Relaxed structures: GaBSb2

One point defect at a time was put into GaBSb2: Ga-on-B antisite; Sb-on-Ga antisite; B interstitial. The perfect cell has 64 atoms. Its lattice was held, and the atoms relaxed.

GaBSb2 (P-4m2), relaxed in PBE:
{"group": "P-4m2", "cell": {"a": 4.024, "c": 5.858}, "sites": [["B", "1c", 0.5, 0.5, 0.5], ["Ga", "1a", 0, 0, 0], ["Sb", "2g", 0, 0.5, 0.2854]]}

A neutral Ga-on-B antisite in GaBSb2 (P-4m2), 64-atom cell, relaxed in PBE:
{"group": "I-4m2", "cell": {"a": 16.095, "c": 11.716}, "sites": [["B", "2b", 0, 0, 0.5], ["B", "4f", 0, 0.5, 0.5008], ["B", "8g", 0.2484, 0.2484, 0], ["B", "8i", 0, 0.25, 0.501], ["B", "8i", 0, 0.2562, 0.0007], ["Ga", "2a", 0, 0, 0], ["Ga", "8h", 0.125, 0.375, 0.25], ["Ga", "8h", 0.1254, 0.3746, 0.75], ["Ga", "16j", 0.1268, 0.1273, 0.7466], ["Sb", "8i", 0, 0.1243, 0.6075], ["Sb", "8i", 0, 0.1408, 0.1187], ["Sb", "8i", 0, 0.3749, 0.6082], ["Sb", "8i", 0, 0.3783, 0.1071], ["Sb", "16j", 0.1242, 0.2498, 0.8928], ["Sb", "16j", 0.1265, 0.2511, 0.395]]}

A neutral Sb-on-Ga antisite in GaBSb2 (P-4m2), 64-atom cell, spin-polarized, relaxed in PBE:
{"group": "I-4m2", "cell": {"a": 16.095, "c": 11.716}, "sites": [["B", "8h", 0.1245, 0.3755, 0.75], ["B", "8h", 0.1251, 0.3749, 0.25], ["B", "16j", 0.1254, 0.1272, 0.7452], ["Ga", "2b", 0, 0, 0.5], ["Ga", "4f", 0, 0.5, 0.0003], ["Ga", "8g", 0.2488, 0.2488, 0], ["Ga", "8i", 0, 0.2508, 0.9977], ["Ga", "8i", 0, 0.2508, 0.4999], ["Sb", "2a", 0, 0, 0], ["Sb", "8i", 0, 0.1256, 0.6404], ["Sb", "8i", 0, 0.135, 0.1565], ["Sb", "8i", 0, 0.3749, 0.1426], ["Sb", "8i", 0, 0.3753, 0.6424], ["Sb", "16j", 0.1253, 0.2498, 0.8558], ["Sb", "16j", 0.1256, 0.2513, 0.3594]]}

A neutral B interstitial in GaBSb2 (P-4m2), 64-atom cell, spin-polarized, relaxed in PBE:
{"group": "F222", "cell": {"a": 11.716, "b": 22.761, "c": 22.761}, "sites": [["B", "4d", 0.25, 0.25, 0.75], ["B", "8e", 0.2492, 0, 0], ["B", "8h", 0.25, 0.25, 0.5009], ["B", "8i", 0.25, 0.0013, 0.25], ["B", "8i", 0.25, 0.2153, 0.25], ["B", "16k", 0.2486, 0.1189, 0.12], ["B", "16k", 0.249, 0.1255, 0.8748], ["Ga", "8f", 0, 0.1257, 0.5], ["Ga", "8f", 0, 0.1265, 0], ["Ga", "8g", 0, 0, 0.1236], ["Ga", "8g", 0, 0, 0.3758], ["Ga", "16k", 0.0039, 0.1213, 0.7508], ["Ga", "16k", 0.006, 0.2497, 0.373], ["Sb", "16k", 0.1402, 0.1746, 0.3186], ["Sb", "16k", 0.1406, 0.1885, 0.5638], ["Sb", "16k", 0.1408, 0.1882, 0.8119], ["Sb", "16k", 0.1415, 0.0614, 0.1862], ["Sb", "16k", 0.142, 0.0632, 0.938], ["Sb", "16k", 0.1425, 0.0603, 0.4402], ["Sb", "16k", 0.1444, 0.1872, 0.0624], ["Sb", "16k", 0.1453, 0.0609, 0.6871]]}
